Relaxed structures: Cs3BAs2

In Cs3BAs2, a fraction x of the B atoms was replaced by Ga. Every composition used one cell of 12 atoms with 2 of these sites, and the atoms and the lattice relaxed.

Cs3BAs2 (C2/c), relaxed in r2SCAN (VASP):
{"group": "C2/c", "cell": {"a": 10.102, "b": 9.945, "c": 10.155, "beta": 110.29}, "sites": [["As", "8f", 0.1207, 0.2161, 0.6457], ["B", "4e", 0, 0.2137, 0.75], ["Cs", "4e", 0, 0.1534, 0.25], ["Cs", "8f", 0.2051, 0.447, 0.981]]}

Cs3BAs2 (C2/c), relaxed in PBEsol (GPAW):
{"group": "C2/c", "cell": {"a": 9.932, "b": 9.759, "c": 9.952, "beta": 110.3}, "sites": [["As", "8f", 0.1238, 0.2157, 0.6437], ["B", "4e", 0, 0.2131, 0.75], ["Cs", "4e", 0, 0.1516, 0.25], ["Cs", "8f", 0.2038, 0.4459, 0.9819]]}

Cs3BAs2 (C2/c), relaxed in MS0 (VASP):
{"group": "C2/c", "cell": {"a": 10.187, "b": 10.036, "c": 10.158, "beta": 110.02}, "sites": [["As", "8f", 0.1213, 0.2175, 0.6465], ["B", "4e", 0, 0.2148, 0.75], ["Cs", "4e", 0, 0.1525, 0.25], ["Cs", "8f", 0.2046, 0.4467, 0.9803]]}

Cs3BAs2 (C2/c), relaxed in PBEsol+D3(BJ) (SIESTA):
{"group": "C2/c", "cell": {"a": 9.766, "b": 9.484, "c": 9.723, "beta": 110.18}, "sites": [["As", "8f", 0.1284, 0.214, 0.6425], ["B", "4e", 0, 0.2111, 0.75], ["Cs", "4e", 0, 0.1547, 0.25], ["Cs", "8f", 0.1986, 0.4472, 0.9851]]}

Cs6GaBAs4 (C2), relaxed in PBEsol (GPAW):
{"group": "C2", "cell": {"a": 10.49, "b": 9.947, "c": 9.874, "beta": 109.14}, "sites": [["As", "4c", 0.1225, 0.2174, 0.3963], ["As", "4c", 0.1536, 0.7748, 0.8855], ["B", "2b", 0, 0.2147, 0.5], ["Cs", "2a", 0, 0.1593, 0], ["Cs", "2b", 0, 0.8524, 0.5], ["Cs", "4c", 0.1928, 0.4508, 0.7272], ["Cs", "4c", 0.2112, 0.5514, 0.2465], ["Ga", "2a", 0, 0.7849, 0]]}

Cs6GaBAs4 (C2), relaxed in MS0 (VASP):
{"group": "C2", "cell": {"a": 10.777, "b": 10.182, "c": 10.052, "beta": 109.26}, "sites": [["As", "4c", 0.12, 0.2184, 0.3999], ["As", "4c", 0.1496, 0.7742, 0.8916], ["B", "2b", 0, 0.2156, 0.5], ["Cs", "2a", 0, 0.1613, 0], ["Cs", "2b", 0, 0.8506, 0.5], ["Cs", "4c", 0.1933, 0.4525, 0.7269], ["Cs", "4c", 0.2116, 0.549, 0.2435], ["Ga", "2a", 0, 0.7843, 0]]}

Cs6GaBAs4 (C2), relaxed in PBEsol+D3(BJ) (SIESTA):
{"group": "C2", "cell": {"a": 10.218, "b": 9.7, "c": 9.652, "beta": 108.92}, "sites": [["As", "4c", 0.1275, 0.2157, 0.3941], ["As", "4c", 0.1575, 0.7783, 0.8839], ["B", "2b", 0, 0.2124, 0.5], ["Cs", "2a", 0, 0.1576, 0], ["Cs", "2b", 0, 0.8512, 0.5], ["Cs", "4c", 0.1901, 0.4495, 0.7302], ["Cs", "4c", 0.202, 0.5516, 0.2497], ["Ga", "2a", 0, 0.7886, 0]]}

Cs3GaAs2 (C2/c), relaxed in PBEsol (GPAW):
{"group": "C2/c", "cell": {"a": 11.226, "b": 10.273, "c": 9.505, "beta": 107.82}, "sites": [["As", "8f", 0.161, 0.2227, 0.6527], ["Cs", "4e", 0, 0.1566, 0.25], ["Cs", "8f", 0.1973, 0.4601, 0.99], ["Ga", "4e", 0, 0.2139, 0.75]]}

Cs3GaAs2 (C2/c), relaxed in MS0 (VASP):
{"group": "C2/c", "cell": {"a": 11.582, "b": 10.506, "c": 9.66, "beta": 108.34}, "sites": [["As", "8f", 0.155, 0.222, 0.6579], ["Cs", "4e", 0, 0.158, 0.25], ["Cs", "8f", 0.1984, 0.4626, 0.987], ["Ga", "4e", 0, 0.2126, 0.75]]}

Cs3GaAs2 (C2/c), relaxed in PBEsol+D3(BJ) (SIESTA):
{"group": "C2/c", "cell": {"a": 10.807, "b": 10.054, "c": 9.32, "beta": 108.03}, "sites": [["As", "8f", 0.1652, 0.2203, 0.6495], ["Cs", "4e", 0, 0.154, 0.25], ["Cs", "8f", 0.1881, 0.4571, 0.99], ["Ga", "4e", 0, 0.2075, 0.75]]}
